Crystal record: Ti4CrS4 (I4/m)

Ti4CrS4 was derived from V5Te4 (I4/m) by replacing 20% of the V by Cr in an ordered pattern, then replacing Te by S, then replacing V by Ti.

The geometry is from r2SCAN (VASP, 500 eV cutoff) under symmetry constraints. Values from PBEsol (VASP), the machine-learned potential MACE-MPA-0 and optPBE-vdW (VASP) follow a separate relaxation.

Computing times, on virtual CPUs of a shared Intel Xeon server
Method | k-points | One run
r2SCAN (VASP) | 10×10×10 | not given
r2SCAN (GPAW) | 10×10×10 | 10 min on 8 CPUs
PBEsol (VASP) | 10×10×10 | not given
optPBE-vdW (VASP) | 10×10×10 | not given
MACE-MPA-0 | n/a | under 1 s on 1 CPU
PBEsol+DMFT (w2dynamics) | 12×12×12 | not given
One run is the wall time to compute the 9-atom cell from scratch, at fixed geometry with those k-points, plus any analysis of its bands, orbitals and charges, which differs between methods. DMFT's k-points and times are for primitive cells, which can have fewer atoms, and one run covers its bands and all the iterations of its loop.

The properties listed below are for a state with no moment on Cr. The formation energy's elemental references include the S8 molecule. optPBE-vdW is a nonlocal van der Waals functional whose exchange was fitted to molecular dimers. The density of states is a broadened average over interpolated bands, and can be 20% or more from the value at the Fermi level itself.

data_Ti4CrS4
_symmetry_space_group_name_H-M 'I4/m'
_symmetry_Int_Tables_number 87
_cell_length_a 9.179
_cell_length_b 9.179
_cell_length_c 3.357
_cell_angle_alpha 90
_cell_angle_beta 90
_cell_angle_gamma 90
loop_
_atom_site_label
_atom_site_fract_x
_atom_site_fract_y
_atom_site_fract_z
Cr1 0 0 0
Ti1 0.306 0.3798 0
S1 0.0621 0.2652 0

Formation energy (eV/atom): r2SCAN gives −1.329, PBEsol gives −1.327, MACE-MPA-0 gives −1.198, optPBE-vdW gives −1.310
Volume per atom (Å³): r2SCAN gives 15.71, PBEsol gives 15.15, MACE-MPA-0 gives 16.04, optPBE-vdW gives 15.94
Bulk modulus (GPa): MACE-MPA-0 gives 109
Density of states at E_F (states/eV per atom): r2SCAN gives 0.44, PBEsol gives 0.49, optPBE-vdW gives 0.52

It has no band gap in r2SCAN, and the states at the Fermi level are mainly Ti d. Dynamical mean-field theory (PBEsol+DMFT in w2dynamics; U = 4.5 eV and J = 0.7 eV on Cr d; U = 3.7 eV and J = 0.57 eV on Ti d; a static U of 3 eV on S p) describes the paramagnet at 600 K. Such results depend on U and J, and some true Mott insulators stay metals. The paramagnet is a Fermi liquid. It has a mass enhancement of 1.2 and no large unscreened d moment.

At 0 K, MACE-MPA-0 finds no imaginary vibration in a supercell of 72 atoms.